Relaxed structures: InAl2As3

Films of InAl2As3 with (11-20) faces were cut to different thicknesses. Each has the bulk's composition, and bare surfaces. Indices refer to the conventional cell of the ordered crystal (P3m1). On the cubic axes of the simpler crystal in which Al and In aren't told apart, (11-20) is of the type {110}. The in-plane lattice was held at the bulk's, and all atoms relaxed.

The (11-20) surface of InAl2As3 (P3m1), 4.1 Å film, relaxed in r2SCAN (VASP):
12
Lattice="10.0949 0 0 0 7.122 0 0 0 15.0558" pbc="T T F"
As 1.108 1.34 6.108
As 7.593 3.799 6.338
As 4.312 6.095 6.37
Al 3.254 0.999 7.199
In 10.012 3.366 7.246
Al 6.529 5.767 7.291
Al 6.529 2.206 7.764
In 10.012 6.927 7.809
Al 3.254 4.56 7.857
As 7.593 0.238 8.718
As 4.312 2.534 8.686
As 1.108 4.901 8.948

The (11-20) surface of InAl2As3 (P3m1), 6.2 Å film, relaxed in r2SCAN (VASP):
18
Lattice="10.0949 0 0 0 7.122 0 0 0 17.1115" pbc="T T F"
As 0.984 1.111 6.124
As 7.4 3.582 6.342
As 4.218 5.951 6.36
In 9.979 3.383 6.76
Al 3.274 1.001 6.912
Al 6.55 5.769 6.965
In 0.201 0.221 8.556
As 7.606 0.208 8.556
As 4.281 2.537 8.556
Al 6.78 2.59 8.556
As 1.093 4.877 8.556
Al 3.561 4.95 8.556
Al 6.55 5.769 10.147
Al 3.274 1.001 10.2
In 9.979 3.383 10.351
As 7.4 3.582 10.77
As 4.218 5.951 10.751
As 0.984 1.111 10.987

The (11-20) surface of InAl2As3 (P3m1), 8.2 Å film, relaxed in r2SCAN (VASP):
24
Lattice="10.0949 0 0 0 7.122 0 0 0 19.1673" pbc="T T F"
As 1.007 1.13 6.048
As 7.406 3.581 6.343
As 4.2 5.939 6.378
In 9.961 3.324 6.865
Al 3.238 0.962 7.009
Al 6.498 5.711 7.085
In 0.101 0.124 8.335
Al 6.753 2.512 8.46
Al 3.495 4.864 8.472
As 7.547 0.145 8.62
As 4.27 2.487 8.609
As 1.046 4.831 8.613
As 7.547 3.706 10.547
As 1.046 1.27 10.555
As 4.27 6.048 10.558
Al 3.495 1.303 10.695
Al 6.753 6.073 10.707
In 0.101 3.685 10.832
Al 6.498 2.15 12.083
Al 3.238 4.523 12.158
In 9.961 6.885 12.302
As 7.406 0.02 12.824
As 4.2 2.378 12.789
As 1.007 4.691 13.119
